Relaxed structures: Ag2SnSe3

Films of Ag2SnSe3 with (010) faces were cut to different thicknesses. Each has the bulk's composition, and bare surfaces. Indices refer to the conventional cell of the ordered crystal (Cmc21). On the hexagonal axes of the simpler crystal in which Ag and Sn aren't told apart, (010) is of the type {10-10}. The in-plane lattice was held at the bulk's, and all atoms relaxed.

Ag2SnSe3 (Cmc21), relaxed in r2SCAN+D3(BJ)-ATM:
{"group": "Cmc2_1", "cell": {"a": 12.713, "b": 7.413, "c": 7.003}, "sites": [["Ag", "8b", 0.1624, 0.1559, 0.0014], ["Se", "4a", 0, 0.3372, 0.8512], ["Se", "8b", 0.1666, 0.1768, 0.3745], ["Sn", "4a", 0, 0.3303, 0.4739]]}

The (010) surface of Ag2SnSe3 (Cmc21), 3.7 Å film, relaxed in HSE06:
12
Lattice="12.8743 0 0 0 7.0281 0 0 0 14.291" pbc="T T F"
Se 2.106 2.482 6.161
Se 10.768 2.482 6.161
Se 6.437 2.291 6.405
Sn 0 3.594 6.813
Ag 4.269 3.632 7.058
Ag 8.605 3.632 7.058
Ag 2.168 0.118 7.232
Ag 10.706 0.118 7.232
Sn 6.437 0.08 7.477
Se 0 5.805 7.885
Se 4.331 5.996 8.129
Se 8.543 5.996 8.129

The (010) surface of Ag2SnSe3 (Cmc21), 3.7 Å film, relaxed in PBEsol:
12
Lattice="12.6504 0 0 0 6.969 0 0 0 14.291" pbc="T T F"
Se 2.128 2.426 6.174
Se 10.523 2.426 6.174
Se 6.325 2.328 6.441
Sn 0 3.565 6.798
Ag 4.191 3.608 7.06
Ag 8.459 3.608 7.06
Ag 2.134 0.124 7.23
Ag 10.517 0.124 7.23
Sn 6.325 0.08 7.491
Se 0 5.812 7.849
Se 4.198 5.911 8.116
Se 8.453 5.911 8.116

The (010) surface of Ag2SnSe3 (Cmc21), 3.7 Å film, relaxed in r2SCAN:
12
Lattice="12.7996 0 0 0 7.0301 0 0 0 14.291" pbc="T T F"
Se 2.119 2.471 6.157
Se 10.681 2.471 6.157
Se 6.4 2.309 6.436
Sn 0 3.592 6.797
Ag 4.239 3.637 7.072
Ag 8.561 3.637 7.072
Ag 2.161 0.122 7.218
Ag 10.639 0.122 7.218
Sn 6.4 0.077 7.493
Se 0 5.824 7.853
Se 4.281 5.986 8.132
Se 8.518 5.986 8.132

The (010) surface of Ag2SnSe3 (Cmc21), 7.3 Å film, relaxed in HSE06:
24
Lattice="12.8743 0 0 0 7.0281 0 0 0 17.9594" pbc="T T F"
Se 2.03 2.897 6.348
Se 10.844 2.897 6.348
Ag 2.373 0.476 7.116
Ag 10.501 0.476 7.116
Se 4.277 5.764 7.187
Se 8.598 5.764 7.187
Se 6.437 2.384 7.535
Sn 0 3.467 7.678
Se 0 6.157 7.817
Sn 6.437 6.84 7.944
Ag 3.7 3.069 8.294
Ag 9.174 3.069 8.294
Ag 3.699 6.58 9.664
Ag 9.175 6.58 9.664
Sn 6.437 3.325 10.014
Se 0 2.643 10.142
Sn 0 6.981 10.28
Se 6.437 5.898 10.423
Se 4.277 2.249 10.77
Se 8.598 2.249 10.77
Ag 2.373 3.99 10.843
Ag 10.501 3.99 10.843
Se 2.03 6.41 11.61
Se 10.844 6.41 11.61

The (010) surface of Ag2SnSe3 (Cmc21), 7.3 Å film, relaxed in PBEsol:
24
Lattice="12.6504 0 0 0 6.969 0 0 0 17.9594" pbc="T T F"
Se 2.026 2.834 6.366
Se 10.624 2.834 6.366
Se 4.132 5.643 7.228
Se 8.519 5.643 7.228
Ag 2.354 0.507 7.299
Ag 10.296 0.507 7.299
Se 6.325 2.38 7.504
Sn 0 3.481 7.706
Se 0 6.184 7.769
Sn 6.325 6.76 7.939
Ag 3.693 3.064 8.277
Ag 8.957 3.064 8.277
Ag 3.692 6.543 9.68
Ag 8.959 6.543 9.68
Sn 6.325 3.274 10.019
Se 0 2.699 10.19
Sn 0 6.965 10.254
Se 6.325 5.864 10.453
Se 4.132 2.156 10.728
Se 8.519 2.156 10.728
Ag 2.355 3.991 10.66
Ag 10.296 3.991 10.66
Se 2.027 6.318 11.593
Se 10.624 6.318 11.593

The (010) surface of Ag2SnSe3 (Cmc21), 7.3 Å film, relaxed in r2SCAN:
24
Lattice="12.7996 0 0 0 7.0301 0 0 0 17.9594" pbc="T T F"
Se 2.024 2.889 6.335
Se 10.775 2.889 6.335
Ag 2.394 0.514 7.217
Ag 10.405 0.514 7.217
Se 4.235 5.736 7.179
Se 8.565 5.736 7.179
Se 6.4 2.384 7.524
Sn 0 3.498 7.676
Se 0 6.195 7.806
Sn 6.4 6.828 7.938
Ag 3.662 3.046 8.307
Ag 9.138 3.046 8.307
Ag 3.661 6.557 9.651
Ag 9.139 6.557 9.651
Sn 6.4 3.312 10.02
Se 0 2.68 10.153
Sn 0 7.013 10.282
Se 6.4 5.899 10.434
Ag 2.394 4.027 10.742
Ag 10.406 4.027 10.742
Se 4.235 2.22 10.778
Se 8.565 2.22 10.778
Se 2.025 6.403 11.623
Se 10.775 6.403 11.623

The (010) surface of Ag2SnSe3 (Cmc21), 11.0 Å film, relaxed in HSE06:
36
Lattice="12.8743 0 0 0 7.0281 0 0 0 21.6278" pbc="T T F"
Se 6.437 2.41 6.211
Se 2.058 2.812 6.36
Se 10.816 2.812 6.36
Sn 6.437 0.178 7.18
Ag 2.319 0.4 7.156
Ag 10.556 0.4 7.156
Se 4.365 5.908 7.586
Se 8.51 5.908 7.586
Ag 4.334 3.132 7.676
Ag 8.54 3.132 7.676
Sn 0 3.347 7.658
Se 0 6.048 7.765
Ag 4.304 6.965 10.035
Ag 8.57 6.965 10.035
Se 0 2.448 10.132
Sn 0 6.831 10.232
Se 4.315 2.592 10.28
Se 8.559 2.592 10.28
Se 2.122 6.106 11.347
Se 10.752 6.106 11.347
Sn 6.437 3.317 11.394
Se 6.437 5.963 11.494
Ag 2.133 3.451 11.592
Ag 10.741 3.451 11.592
Se 6.437 2.534 13.862
Se 2.073 2.394 14.04
Se 10.802 2.394 14.04
Ag 2.103 6.646 13.951
Ag 10.771 6.646 13.951
Sn 6.437 6.862 13.968
Sn 0 3.692 14.446
Ag 4.118 3.914 14.47
Ag 8.756 3.914 14.47
Se 4.379 6.326 15.266
Se 8.495 6.326 15.266
Se 0 5.924 15.416

The (010) surface of Ag2SnSe3 (Cmc21), 11.0 Å film, relaxed in PBEsol:
36
Lattice="12.6504 0 0 0 6.969 0 0 0 21.6278" pbc="T T F"
Se 6.325 2.402 6.463
Se 2.053 2.771 6.474
Se 10.597 2.771 6.474
Ag 2.377 0.439 7.382
Ag 10.273 0.439 7.382
Sn 6.325 0.147 7.475
Se 4.241 5.686 7.574
Se 8.409 5.686 7.574
Se 0 6.116 7.695
Sn 0 3.408 7.78
Ag 4.206 2.947 7.882
Ag 8.445 2.947 7.882
Ag 4.276 0.057 9.801
Ag 8.375 0.057 9.801
Sn 0 6.85 10.188
Se 0 2.53 10.272
Se 4.14 2.577 10.437
Se 8.511 2.577 10.437
Se 2.186 6.061 11.189
Se 10.465 6.061 11.189
Sn 6.325 3.365 11.438
Se 6.325 6.015 11.354
Ag 2.049 3.541 11.826
Ag 10.601 3.541 11.826
Ag 2.119 6.43 13.745
Ag 10.531 6.43 13.745
Sn 6.325 6.892 13.846
Se 6.325 2.631 13.931
Se 2.084 2.201 14.053
Se 10.566 2.201 14.053
Sn 0 3.631 14.151
Ag 3.948 3.922 14.244
Ag 8.702 3.922 14.244
Se 0 5.885 15.163
Se 4.272 6.255 15.152
Se 8.378 6.255 15.152

The (010) surface of Ag2SnSe3 (Cmc21), 11.0 Å film, relaxed in r2SCAN:
36
Lattice="12.7996 0 0 0 7.0301 0 0 0 21.6278" pbc="T T F"
Se 6.4 2.39 6.385
Se 2.049 2.819 6.407
Se 10.75 2.819 6.407
Sn 6.4 0.121 7.313
Ag 2.419 0.457 7.294
Ag 10.381 0.457 7.294
Se 4.323 5.77 7.527
Se 8.477 5.77 7.527
Sn 0 3.421 7.716
Se 0 6.125 7.695
Ag 4.242 2.969 7.833
Ag 8.557 2.969 7.833
Ag 4.321 0.054 9.806
Ag 8.479 0.054 9.806
Se 0 2.515 10.196
Sn 0 6.897 10.173
Se 4.23 2.616 10.433
Se 8.57 2.616 10.433
Se 2.17 6.131 11.194
Se 10.63 6.131 11.194
Se 6.4 6.03 11.43
Sn 6.4 3.382 11.454
Ag 2.079 3.569 11.82
Ag 10.721 3.569 11.82
Ag 2.158 6.484 13.793
Ag 10.642 6.484 13.793
Se 6.4 2.611 13.931
Sn 6.4 6.936 13.911
Se 2.077 2.255 14.1
Se 10.722 2.255 14.1
Sn 0 3.636 14.314
Ag 3.981 3.972 14.332
Ag 8.818 3.972 14.332
Se 0 5.906 15.241
Se 4.351 6.334 15.219
Se 8.449 6.334 15.219

The (010) surface of Ag2SnSe3 (Cmc21), 11.0 Å film, relaxed in r2SCAN+D3(BJ)-ATM:
36
Lattice="12.7182 0 0 0 7.0036 0 0 0 21.6278" pbc="T T F"
Se 6.359 2.378 6.399
Se 2.052 2.818 6.425
Se 10.666 2.818 6.425
Sn 6.359 0.116 7.345
Ag 2.408 0.459 7.318
Ag 10.31 0.459 7.318
Se 4.29 5.724 7.534
Se 8.428 5.724 7.534
Sn 0 3.419 7.722
Se 0 6.115 7.685
Ag 4.227 2.938 7.885
Ag 8.491 2.938 7.885
Ag 4.319 0.069 9.784
Ag 8.399 0.069 9.784
Se 0 2.517 10.199
Sn 0 6.881 10.158
Se 4.189 2.604 10.47
Se 8.529 2.604 10.47
Se 2.17 6.106 11.156
Se 10.548 6.106 11.156
Se 6.359 6.018 11.428
Sn 6.359 3.38 11.469
Ag 2.04 3.57 11.842
Ag 10.678 3.57 11.842
Ag 2.132 6.44 13.742
Ag 10.586 6.44 13.742
Se 6.359 2.613 13.942
Sn 6.359 6.921 13.905
Se 2.069 2.222 14.092
Se 10.649 2.222 14.092
Sn 0 3.618 14.282
Ag 3.951 3.961 14.308
Ag 8.767 3.961 14.308
Se 0 5.88 15.227
Se 4.307 6.32 15.202
Se 8.411 6.32 15.202
